Relaxed structures: BaGa2H2

In BaGa2H2, every Ba atom was replaced by Ca, Sr or Pb. Each began in the structure of BaGa2H2, and the atoms and the lattice relaxed within its symmetry.

BaGa2H2 (P-3m1), relaxed in PBEsol (VASP):
{"group": "P-3m1", "cell": {"a": 4.483, "c": 4.776}, "sites": [["Ba", "1a", 0, 0, 0], ["Ga", "2d", "1/3", "2/3", 0.4699], ["H", "2d", "1/3", "2/3", 0.1166]]}

CaGa2H2 (P-3m1), relaxed in PBEsol (VASP):
{"group": "P-3m1", "cell": {"a": 4.25, "c": 4.393}, "sites": [["Ca", "1a", 0, 0, 0], ["Ga", "2d", "1/3", "2/3", 0.4603], ["H", "2d", "1/3", "2/3", 0.0755]]}

PbGa2H2 (P-3m1), unstable to distortion according to a learned potential, relaxed in r2SCAN (VASP) (doubtful):
{"group": "P-3m1", "cell": {"a": 4.382, "c": 4.734}, "sites": [["Ga", "2d", "1/3", "2/3", 0.4553], ["H", "2d", "1/3", "2/3", 0.1002], ["Pb", "1a", 0, 0, 0]]}

CaGa2H2 (P-3m1), held on the lattice of BaGa2H2, relaxed in r2SCAN (VASP) (doubtful):
{"group": "P-3m1", "cell": {"a": 4.513, "c": 4.958}, "sites": [["Ca", "1a", 0, 0, 0], ["Ga", "2d", "1/3", "2/3", 0.4608], ["H", "2d", "1/3", "2/3", 0.1166]]}

CaGa2H2 (P-3m1), held on the lattice of BaGa2H2, relaxed in PBEsol (VASP):
{"group": "P-3m1", "cell": {"a": 4.483, "c": 4.779}, "sites": [["Ca", "1a", 0, 0, 0], ["Ga", "2d", "1/3", "2/3", 0.4619], ["H", "2d", "1/3", "2/3", 0.1029]]}
